Sr3PtAl2InPb2 (Amm2)

This crystal was modelled from Sr3PtIn3Sn2 (P-62m) by replacing 66.7% of the In by Al in an ordered pattern, then replacing Sn by Pb.

VASP relaxed the cell in r2SCAN, with PBE PAW potentials (Al, Sr_sv, In_d, Pt, Pb_d), a 500 eV cutoff, Gaussian smearing of 0.1 eV. A copy was also relaxed with PBEsol (VASP) and the machine-learned potential PET-OMAD-S.

Computing times, on virtual CPUs of a shared Intel Xeon server
Method | k-points | One run
r2SCAN (VASP) | 5×5×7 | not given
r2SCAN (GPAW) | 5×5×7 | 21 min on 8 CPUs
PBEsol (VASP) | 5×5×7 | not given
LAK (VASP) | 5×5×7 | not given
rMS-RPBEl (VASP) | 5×5×7 | not given
PET-OMAD-S | n/a | under 1 s on 1 CPU
One run is the wall time to compute the 9-atom cell from scratch, at fixed geometry with those k-points, plus any analysis of its bands, orbitals and charges, which differs between methods.

The density of states is a broadened average over interpolated bands, and can be 20% or more from the value at the Fermi level itself.

data_Sr3PtAl2InPb2
_symmetry_space_group_name_H-M 'Amm2'
_symmetry_Int_Tables_number 38
_cell_length_a 4.632
_cell_length_b 13.274
_cell_length_c 7.861
_cell_angle_alpha 90
_cell_angle_beta 90
_cell_angle_gamma 90
loop_
_atom_site_label
_atom_site_fract_x
_atom_site_fract_y
_atom_site_fract_z
Sr1 0 0.2026 0.204
Sr2 0 0 0.5941
Al1 0.5 0.3975 0.3946
In1 0.5 0 0.2232
Pb1 0.5 0.3284 0.0026
Pt1 0 0 0.9803

At 0 K, PET-OMAD-S finds no imaginary vibration in a supercell of 72 atoms.

Method | Formation energy (eV/atom) | Volume per atom (Å³) | Bulk modulus (GPa) | Density of states at E_F (states/eV per atom)
r2SCAN | −0.622 | 26.86 | n/a | 0.38
PBEsol | −0.532 | 26.04 | n/a | 0.39
PET-OMAD-S | −0.530 | 26.05 | 46 | n/a

It has no band gap in r2SCAN.